Relaxed structures: TiMo7

In TiMo7, every Mo atom was replaced by Nb, Ta, W or Re. Each began in the structure of TiMo7, and the atoms and the lattice relaxed within its symmetry.

TiNb7 (P2/m), relaxed in PBE (GPAW):
{"group": "P2/m", "cell": {"a": 2.82, "b": 9.38, "c": 5.503, "beta": 100.05}, "sites": [["Nb", "1c", 0, 0, 0.5], ["Nb", "1d", 0.5, 0, 0], ["Nb", "1f", 0, 0.5, 0.5], ["Nb", "4o", 0.2388, 0.2522, 0.2492], ["Ti", "1e", 0.5, 0.5, 0]]}

TiTa7 (P2/m), relaxed in PBE (GPAW):
{"group": "P2/m", "cell": {"a": 2.866, "b": 9.371, "c": 5.494, "beta": 99.99}, "sites": [["Ta", "1c", 0, 0, 0.5], ["Ta", "1d", 0.5, 0, 0], ["Ta", "1f", 0, 0.5, 0.5], ["Ta", "4o", 0.2456, 0.2509, 0.2494], ["Ti", "1e", 0.5, 0.5, 0]]}

TiW7 (P2/m), relaxed in r2SCAN (VASP):
{"group": "P2/m", "cell": {"a": 2.766, "b": 8.933, "c": 5.238, "beta": 100.1}, "sites": [["Ti", "1e", 0.5, 0.5, 0], ["W", "1c", 0, 0, 0.5], ["W", "1d", 0.5, 0, 0], ["W", "1f", 0, 0.5, 0.5], ["W", "4o", 0.2453, 0.2494, 0.2494]]}

TiW7 (P2/m), relaxed in PBE (GPAW):
{"group": "P2/m", "cell": {"a": 2.769, "b": 8.965, "c": 5.257, "beta": 100.03}, "sites": [["Ti", "1e", 0.5, 0.5, 0], ["W", "1c", 0, 0, 0.5], ["W", "1d", 0.5, 0, 0], ["W", "1f", 0, 0.5, 0.5], ["W", "4o", 0.2462, 0.2495, 0.2494]]}

TiRe7 (P2/m), unstable to distortion according to a learned potential, relaxed in PBE (GPAW):
{"group": "P2/m", "cell": {"a": 2.723, "b": 8.698, "c": 5.189, "beta": 101.36}, "sites": [["Re", "1c", 0, 0, 0.5], ["Re", "1d", 0.5, 0, 0], ["Re", "1f", 0, 0.5, 0.5], ["Re", "4o", 0.2905, 0.2512, 0.2475], ["Ti", "1e", 0.5, 0.5, 0]]}

TiRe7 (P2/m), unstable to distortion according to a learned potential, relaxed in PBEsol (VASP):
{"group": "P2/m", "cell": {"a": 2.701, "b": 8.61, "c": 5.143, "beta": 101.43}, "sites": [["Re", "1c", 0, 0, 0.5], ["Re", "1d", 0.5, 0, 0], ["Re", "1f", 0, 0.5, 0.5], ["Re", "4o", 0.2922, 0.2514, 0.2472], ["Ti", "1e", 0.5, 0.5, 0]]}

TiNb7 (P2/m), held on the lattice of TiMo7, relaxed in r2SCAN (VASP):
{"group": "P2/m", "cell": {"a": 2.746, "b": 8.894, "c": 5.215, "beta": 100.02}, "sites": [["Nb", "1c", 0, 0, 0.5], ["Nb", "1d", 0.5, 0, 0], ["Nb", "1f", 0, 0.5, 0.5], ["Nb", "4o", 0.2397, 0.2533, 0.2486], ["Ti", "1e", 0.5, 0.5, 0]]}

TiNb7 (P2/m), held on the lattice of TiMo7, relaxed in PBE (GPAW):
{"group": "P2/m", "cell": {"a": 2.748, "b": 8.912, "c": 5.227, "beta": 100.03}, "sites": [["Nb", "1c", 0, 0, 0.5], ["Nb", "1d", 0.5, 0, 0], ["Nb", "1f", 0, 0.5, 0.5], ["Nb", "4o", 0.2414, 0.2531, 0.2488], ["Ti", "1e", 0.5, 0.5, 0]]}
